Relaxed structures: TiCu2Al

In TiCu2Al, every Ti atom was replaced by Sc, Hf or Ta. Each began in the structure of TiCu2Al, and the atoms and the lattice relaxed within its symmetry.

TiCu2Al (Fm-3m), relaxed in vdW-DF3-opt2 (Quantum ESPRESSO):
{"group": "Fm-3m", "cell": {"a": 5.976}, "sites": [["Al", "4b", 0, 0, 0.5], ["Cu", "8c", 0.25, 0.25, 0.25], ["Ti", "4a", 0, 0, 0]]}

TiCu2Al (Fm-3m), relaxed in optB88-vdW (CP2K):
{"group": "Fm-3m", "cell": {"a": 6.047}, "sites": [["Al", "4b", 0, 0, 0.5], ["Cu", "8c", 0.25, 0.25, 0.25], ["Ti", "4a", 0, 0, 0]]}

ScCu2Al (Fm-3m), relaxed in r2SCAN+SOC (our DFT code):
{"group": "Fm-3m", "cell": {"a": 6.159}, "sites": [["Al", "4b", 0, 0, 0.5], ["Cu", "8c", 0.25, 0.25, 0.25], ["Sc", "4a", 0, 0, 0]]}

ScCu2Al (Fm-3m), relaxed in HSE06 (our DFT code):
{"group": "Fm-3m", "cell": {"a": 6.207}, "sites": [["Al", "4b", 0, 0, 0.5], ["Cu", "8c", 0.25, 0.25, 0.25], ["Sc", "4a", 0, 0, 0]]}

ScCu2Al (Fm-3m), relaxed in optB88-vdW (CP2K):
{"group": "Fm-3m", "cell": {"a": 6.217}, "sites": [["Al", "4b", 0, 0, 0.5], ["Cu", "8c", 0.25, 0.25, 0.25], ["Sc", "4a", 0, 0, 0]]}

HfCu2Al (Fm-3m), relaxed in r2SCAN+SOC (our DFT code):
{"group": "Fm-3m", "cell": {"a": 6.158}, "sites": [["Al", "4b", 0, 0, 0.5], ["Cu", "8c", 0.25, 0.25, 0.25], ["Hf", "4a", 0, 0, 0]]}

HfCu2Al (Fm-3m), relaxed in optB88-vdW (CP2K):
{"group": "Fm-3m", "cell": {"a": 6.223}, "sites": [["Al", "4b", 0, 0, 0.5], ["Cu", "8c", 0.25, 0.25, 0.25], ["Hf", "4a", 0, 0, 0]]}

TaCu2Al (Fm-3m), relaxed in PBEsol (our DFT code):
{"group": "Fm-3m", "cell": {"a": 6.036}, "sites": [["Al", "4b", 0, 0, 0.5], ["Cu", "8c", 0.25, 0.25, 0.25], ["Ta", "4a", 0, 0, 0]]}

TaCu2Al (Fm-3m), relaxed in vdW-DF3-opt2 (Quantum ESPRESSO):
{"group": "Fm-3m", "cell": {"a": 6.054}, "sites": [["Al", "4b", 0, 0, 0.5], ["Cu", "8c", 0.25, 0.25, 0.25], ["Ta", "4a", 0, 0, 0]]}

TaCu2Al (Fm-3m), relaxed in LDA (Quantum ESPRESSO):
{"group": "Fm-3m", "cell": {"a": 5.978}, "sites": [["Al", "4b", 0, 0, 0.5], ["Cu", "8c", 0.25, 0.25, 0.25], ["Ta", "4a", 0, 0, 0]]}

TaCu2Al (Fm-3m), relaxed in r2SCAN+SOC (our DFT code):
{"group": "Fm-3m", "cell": {"a": 6.053}, "sites": [["Al", "4b", 0, 0, 0.5], ["Cu", "8c", 0.25, 0.25, 0.25], ["Ta", "4a", 0, 0, 0]]}

TaCu2Al (Fm-3m), relaxed in HSE06 (our DFT code):
{"group": "Fm-3m", "cell": {"a": 6.075}, "sites": [["Al", "4b", 0, 0, 0.5], ["Cu", "8c", 0.25, 0.25, 0.25], ["Ta", "4a", 0, 0, 0]]}

TaCu2Al (Fm-3m), relaxed in optB88-vdW (CP2K):
{"group": "Fm-3m", "cell": {"a": 6.121}, "sites": [["Al", "4b", 0, 0, 0.5], ["Cu", "8c", 0.25, 0.25, 0.25], ["Ta", "4a", 0, 0, 0]]}

HfCu2Al (Fm-3m), held on the lattice of TiCu2Al, relaxed in r2SCAN (our DFT code):
{"group": "Fm-3m", "cell": {"a": 5.98}, "sites": [["Al", "4b", 0, 0, 0.5], ["Cu", "8c", 0.25, 0.25, 0.25], ["Hf", "4a", 0, 0, 0]]}

HfCu2Al (Fm-3m), held on the lattice of TiCu2Al, relaxed in r2SCAN+SOC (our DFT code):
{"group": "Fm-3m", "cell": {"a": 5.98}, "sites": [["Al", "4b", 0, 0, 0.5], ["Cu", "8c", 0.25, 0.25, 0.25], ["Hf", "4a", 0, 0, 0]]}

HfCu2Al (Fm-3m), held on the lattice of TiCu2Al, relaxed in HSE06 (our DFT code):
{"group": "Fm-3m", "cell": {"a": 6.005}, "sites": [["Al", "4b", 0, 0, 0.5], ["Cu", "8c", 0.25, 0.25, 0.25], ["Hf", "4a", 0, 0, 0]]}

HfCu2Al (Fm-3m), held on the lattice of TiCu2Al, relaxed in optB88-vdW (CP2K):
{"group": "Fm-3m", "cell": {"a": 6.047}, "sites": [["Al", "4b", 0, 0, 0.5], ["Cu", "8c", 0.25, 0.25, 0.25], ["Hf", "4a", 0, 0, 0]]}
